Relaxed structures: CaLaCuSe2Te

In CaLaCuSe2Te, one Te atom in 6 was replaced by Cl or As. All runs used one cell of 36 atoms, in which the atoms and the lattice relaxed.

Cl substituting for Te in CaLaCuSe2Te (Cmcm), 1 in 6, relaxed in r2SCAN:
{"group": "Amm2", "cell": {"a": 11.656, "b": 12.411, "c": 13.736}, "sites": [["Ca", "2a", 0, 0, 0.5518], ["Ca", "2b", 0.5, 0, 0.112], ["Ca", "4d", 0, 0.1619, 0.0594], ["Ca", "4e", 0.5, 0.1654, 0.6134], ["Cl", "2a", 0, 0, 0.2237], ["Cu", "2a", 0, 0, 0.8588], ["Cu", "2b", 0.5, 0, 0.8109], ["Cu", "4d", 0, 0.1988, 0.3705], ["Cu", "4e", 0.5, 0.1668, 0.3081], ["La", "4c", 0.2489, 0, 0.327], ["La", "8f", 0.2511, 0.1662, 0.834], ["Se", "4c", 0.16, 0, 0.9745], ["Se", "4c", 0.3395, 0, 0.6956], ["Se", "8f", 0.1613, 0.1637, 0.4702], ["Se", "8f", 0.3382, 0.1673, 0.1936], ["Te", "2b", 0.5, 0, 0.426], ["Te", "4d", 0, 0.1659, 0.7338], ["Te", "4e", 0.5, 0.1678, 0.9306]]}

Cl substituting for Te in CaLaCuSe2Te (Cmcm), 1 in 6, relaxed in PBEsol:
{"group": "Amm2", "cell": {"a": 11.44, "b": 12.25, "c": 13.522}, "sites": [["Ca", "2a", 0, 0, 0.5519], ["Ca", "2b", 0.5, 0, 0.1121], ["Ca", "4d", 0, 0.1626, 0.06], ["Ca", "4e", 0.5, 0.1651, 0.6127], ["Cl", "2a", 0, 0, 0.228], ["Cu", "2a", 0, 0, 0.8608], ["Cu", "2b", 0.5, 0, 0.8098], ["Cu", "4d", 0, 0.1961, 0.3698], ["Cu", "4e", 0.5, 0.1674, 0.3067], ["La", "4c", 0.2474, 0, 0.3261], ["La", "8f", 0.2509, 0.1661, 0.8341], ["Se", "4c", 0.1618, 0, 0.9772], ["Se", "4c", 0.3378, 0, 0.6934], ["Se", "8f", 0.163, 0.1638, 0.4724], ["Se", "8f", 0.3366, 0.1677, 0.1913], ["Te", "2b", 0.5, 0, 0.425], ["Te", "4d", 0, 0.1646, 0.7339], ["Te", "4e", 0.5, 0.1678, 0.9308]]}

Cl substituting for Te in CaLaCuSe2Te (Cmcm), 1 in 6, relaxed in r2SCAN+rVV10:
{"group": "Amm2", "cell": {"a": 11.554, "b": 12.347, "c": 13.607}, "sites": [["Ca", "2a", 0, 0, 0.5537], ["Ca", "2b", 0.5, 0, 0.1109], ["Ca", "4d", 0, 0.1623, 0.0611], ["Ca", "4e", 0.5, 0.1651, 0.6114], ["Cl", "2a", 0, 0, 0.2269], ["Cu", "2a", 0, 0, 0.861], ["Cu", "2b", 0.5, 0, 0.8087], ["Cu", "4d", 0, 0.1967, 0.3715], ["Cu", "4e", 0.5, 0.1672, 0.306], ["La", "4c", 0.2474, 0, 0.3263], ["La", "8f", 0.251, 0.1661, 0.8341], ["Se", "4c", 0.1615, 0, 0.9773], ["Se", "4c", 0.3377, 0, 0.6931], ["Se", "8f", 0.1628, 0.1636, 0.4726], ["Se", "8f", 0.3365, 0.1675, 0.1911], ["Te", "2b", 0.5, 0, 0.4246], ["Te", "4d", 0, 0.1658, 0.7348], ["Te", "4e", 0.5, 0.1677, 0.93]]}

As substituting for Te in CaLaCuSe2Te (Cmcm), 1 in 6, spin-polarized, relaxed in r2SCAN:
{"group": "Amm2", "cell": {"a": 11.715, "b": 12.43, "c": 13.621}, "sites": [["As", "2a", 0, 0, 0.2399], ["Ca", "2a", 0, 0, 0.5516], ["Ca", "2b", 0.5, 0, 0.1151], ["Ca", "4d", 0, 0.1604, 0.0642], ["Ca", "4e", 0.5, 0.1653, 0.612], ["Cu", "2a", 0, 0, 0.8595], ["Cu", "2b", 0.5, 0, 0.8103], ["Cu", "4d", 0, 0.1523, 0.3491], ["Cu", "4e", 0.5, 0.1673, 0.3092], ["La", "4c", 0.2401, 0, 0.3278], ["La", "8f", 0.25, 0.1668, 0.8347], ["Se", "4c", 0.1614, 0, 0.9734], ["Se", "4c", 0.3388, 0, 0.696], ["Se", "8f", 0.1582, 0.1674, 0.4697], ["Se", "8f", 0.3386, 0.1682, 0.1945], ["Te", "2b", 0.5, 0, 0.4264], ["Te", "4d", 0, 0.1657, 0.7378], ["Te", "4e", 0.5, 0.1666, 0.9311]]}

As substituting for Te in CaLaCuSe2Te (Cmcm), 1 in 6, spin-polarized, relaxed in PBEsol:
{"group": "Amm2", "cell": {"a": 11.516, "b": 12.273, "c": 13.402}, "sites": [["As", "2a", 0, 0, 0.2403], ["Ca", "2a", 0, 0, 0.5512], ["Ca", "2b", 0.5, 0, 0.1152], ["Ca", "4d", 0, 0.1607, 0.0649], ["Ca", "4e", 0.5, 0.1653, 0.6116], ["Cu", "2a", 0, 0, 0.8619], ["Cu", "2b", 0.5, 0, 0.8087], ["Cu", "4d", 0, 0.1545, 0.3506], ["Cu", "4e", 0.5, 0.1681, 0.3076], ["La", "4c", 0.24, 0, 0.3279], ["La", "8f", 0.2499, 0.1666, 0.8347], ["Se", "4c", 0.1633, 0, 0.976], ["Se", "4c", 0.3373, 0, 0.6935], ["Se", "8f", 0.1597, 0.1675, 0.4719], ["Se", "8f", 0.3369, 0.1683, 0.1922], ["Te", "2b", 0.5, 0, 0.4255], ["Te", "4d", 0, 0.1649, 0.7378], ["Te", "4e", 0.5, 0.1664, 0.931]]}

As substituting for Te in CaLaCuSe2Te (Cmcm), 1 in 6, spin-polarized, relaxed in r2SCAN+rVV10:
{"group": "Amm2", "cell": {"a": 11.628, "b": 12.373, "c": 13.489}, "sites": [["As", "2a", 0, 0, 0.2411], ["Ca", "2a", 0, 0, 0.5529], ["Ca", "2b", 0.5, 0, 0.1137], ["Ca", "4d", 0, 0.1605, 0.0656], ["Ca", "4e", 0.5, 0.1652, 0.6105], ["Cu", "2a", 0, 0, 0.8618], ["Cu", "2b", 0.5, 0, 0.8081], ["Cu", "4d", 0, 0.1532, 0.3511], ["Cu", "4e", 0.5, 0.1675, 0.3071], ["La", "4c", 0.2404, 0, 0.3279], ["La", "8f", 0.25, 0.1667, 0.8347], ["Se", "4c", 0.163, 0, 0.9758], ["Se", "4c", 0.3373, 0, 0.6935], ["Se", "8f", 0.1597, 0.1675, 0.4722], ["Se", "8f", 0.3371, 0.1683, 0.1922], ["Te", "2b", 0.5, 0, 0.4252], ["Te", "4d", 0, 0.1654, 0.7386], ["Te", "4e", 0.5, 0.1665, 0.9303]]}
